Relaxed structures: Zr2SSeTe2

Biaxial strain was applied to Zr2SSeTe2 in the (0001) plane. Positive strain is tensile. The atoms and the rest of the lattice relaxed, so that the only stress is the imposed one.

Zr2SSeTe2 (P3m1), relaxed in r2SCAN+rVV10 (our DFT code):
{"group": "P3m1", "cell": {"a": 3.862, "c": 12.851}, "sites": [["S", "1a", 0, 0, 0.6267], ["Se", "1b", "1/3", "2/3", 0.8626], ["Te", "1a", 0, 0, 0.1235], ["Te", "1b", "1/3", "2/3", 0.3812], ["Zr", "1c", "2/3", "1/3", 0.5279], ["Zr", "1c", "2/3", "1/3", 0.9782]]}

Zr2SSeTe2 (P3m1), relaxed in LDA (GPAW):
{"group": "P3m1", "cell": {"a": 3.737, "c": 12.405}, "sites": [["S", "1a", 0, 0, 0.6309], ["Se", "1b", "1/3", "2/3", 0.8579], ["Te", "1a", 0, 0, 0.1322], ["Te", "1b", "1/3", "2/3", 0.3727], ["Zr", "1c", "2/3", "1/3", 0.5263], ["Zr", "1c", "2/3", "1/3", 0.98]]}

Zr2SSeTe2 (P3m1), -1% biaxial strain in the (0001) plane, relaxed in r2SCAN+rVV10 (our DFT code):
{"group": "P3m1", "cell": {"a": 3.823, "c": 12.933}, "sites": [["S", "1a", 0, 0, 0.6277], ["Se", "1b", "1/3", "2/3", 0.8617], ["Te", "1a", 0, 0, 0.1238], ["Te", "1b", "1/3", "2/3", 0.3809], ["Zr", "1c", "2/3", "1/3", 0.5279], ["Zr", "1c", "2/3", "1/3", 0.9781]]}

Zr2SSeTe2 (P3m1), -1% biaxial strain in the (0001) plane, relaxed in rVV10 (our DFT code):
{"group": "P3m1", "cell": {"a": 3.851, "c": 12.951}, "sites": [["S", "1a", 0, 0, 0.6297], ["Se", "1b", "1/3", "2/3", 0.8588], ["Te", "1a", 0, 0, 0.1257], ["Te", "1b", "1/3", "2/3", 0.3792], ["Zr", "1c", "2/3", "1/3", 0.5293], ["Zr", "1c", "2/3", "1/3", 0.9773]]}

Zr2SSeTe2 (P3m1), -1% biaxial strain in the (0001) plane, relaxed in LDA (GPAW):
{"group": "P3m1", "cell": {"a": 3.7, "c": 12.487}, "sites": [["S", "1a", 0, 0, 0.6324], ["Se", "1b", "1/3", "2/3", 0.8566], ["Te", "1a", 0, 0, 0.1322], ["Te", "1b", "1/3", "2/3", 0.3727], ["Zr", "1c", "2/3", "1/3", 0.5265], ["Zr", "1c", "2/3", "1/3", 0.9795]]}

Zr2SSeTe2 (P3m1), -2% biaxial strain in the (0001) plane, relaxed in r2SCAN+rVV10 (our DFT code):
{"group": "P3m1", "cell": {"a": 3.785, "c": 13.017}, "sites": [["S", "1a", 0, 0, 0.6289], ["Se", "1b", "1/3", "2/3", 0.8607], ["Te", "1a", 0, 0, 0.1239], ["Te", "1b", "1/3", "2/3", 0.3806], ["Zr", "1c", "2/3", "1/3", 0.5281], ["Zr", "1c", "2/3", "1/3", 0.9779]]}

Zr2SSeTe2 (P3m1), -2% biaxial strain in the (0001) plane, relaxed in rVV10 (our DFT code):
{"group": "P3m1", "cell": {"a": 3.812, "c": 13.043}, "sites": [["S", "1a", 0, 0, 0.6309], ["Se", "1b", "1/3", "2/3", 0.8578], ["Te", "1a", 0, 0, 0.126], ["Te", "1b", "1/3", "2/3", 0.3791], ["Zr", "1c", "2/3", "1/3", 0.5293], ["Zr", "1c", "2/3", "1/3", 0.977]]}

Zr2SSeTe2 (P3m1), -2% biaxial strain in the (0001) plane, relaxed in LDA (GPAW):
{"group": "P3m1", "cell": {"a": 3.663, "c": 12.572}, "sites": [["S", "1a", 0, 0, 0.6339], ["Se", "1b", "1/3", "2/3", 0.8554], ["Te", "1a", 0, 0, 0.132], ["Te", "1b", "1/3", "2/3", 0.3727], ["Zr", "1c", "2/3", "1/3", 0.5269], ["Zr", "1c", "2/3", "1/3", 0.979]]}

Zr2SSeTe2 (P3m1), -3% biaxial strain in the (0001) plane, relaxed in r2SCAN+rVV10 (our DFT code):
{"group": "P3m1", "cell": {"a": 3.746, "c": 13.098}, "sites": [["S", "1a", 0, 0, 0.6301], ["Se", "1b", "1/3", "2/3", 0.8596], ["Te", "1a", 0, 0, 0.1241], ["Te", "1b", "1/3", "2/3", 0.3805], ["Zr", "1c", "2/3", "1/3", 0.5282], ["Zr", "1c", "2/3", "1/3", 0.9775]]}

Zr2SSeTe2 (P3m1), -3% biaxial strain in the (0001) plane, relaxed in rVV10 (our DFT code):
{"group": "P3m1", "cell": {"a": 3.773, "c": 13.136}, "sites": [["S", "1a", 0, 0, 0.632], ["Se", "1b", "1/3", "2/3", 0.8567], ["Te", "1a", 0, 0, 0.1262], ["Te", "1b", "1/3", "2/3", 0.379], ["Zr", "1c", "2/3", "1/3", 0.5294], ["Zr", "1c", "2/3", "1/3", 0.9766]]}

Zr2SSeTe2 (P3m1), -3% biaxial strain in the (0001) plane, relaxed in LDA (GPAW):
{"group": "P3m1", "cell": {"a": 3.625, "c": 12.661}, "sites": [["S", "1a", 0, 0, 0.6356], ["Se", "1b", "1/3", "2/3", 0.8541], ["Te", "1a", 0, 0, 0.1317], ["Te", "1b", "1/3", "2/3", 0.3729], ["Zr", "1c", "2/3", "1/3", 0.5274], ["Zr", "1c", "2/3", "1/3", 0.9783]]}

Zr2SSeTe2 (P3m1), -3% biaxial strain in the (0001) plane, other dimensions held, relaxed in r2SCAN+rVV10 (our DFT code):
{"group": "P3m1", "cell": {"a": 3.746, "c": 12.854}, "sites": [["S", "1a", 0, 0, 0.6315], ["Se", "1b", "1/3", "2/3", 0.858], ["Te", "1a", 0, 0, 0.1267], ["Te", "1b", "1/3", "2/3", 0.3779], ["Zr", "1c", "2/3", "1/3", 0.5279], ["Zr", "1c", "2/3", "1/3", 0.9779]]}

Zr2SSeTe2 (P3m1), -3% biaxial strain in the (0001) plane, other dimensions held, relaxed in rVV10 (our DFT code):
{"group": "P3m1", "cell": {"a": 3.773, "c": 12.859}, "sites": [["S", "1a", 0, 0, 0.6337], ["Se", "1b", "1/3", "2/3", 0.8549], ["Te", "1a", 0, 0, 0.129], ["Te", "1b", "1/3", "2/3", 0.3763], ["Zr", "1c", "2/3", "1/3", 0.5291], ["Zr", "1c", "2/3", "1/3", 0.977]]}

Zr2SSeTe2 (P3m1), -3% biaxial strain in the (0001) plane, other dimensions held, relaxed in LDA (GPAW):
{"group": "P3m1", "cell": {"a": 3.625, "c": 12.405}, "sites": [["S", "1a", 0, 0, 0.637], ["Se", "1b", "1/3", "2/3", 0.8524], ["Te", "1a", 0, 0, 0.1348], ["Te", "1b", "1/3", "2/3", 0.37], ["Zr", "1c", "2/3", "1/3", 0.5268], ["Zr", "1c", "2/3", "1/3", 0.979]]}
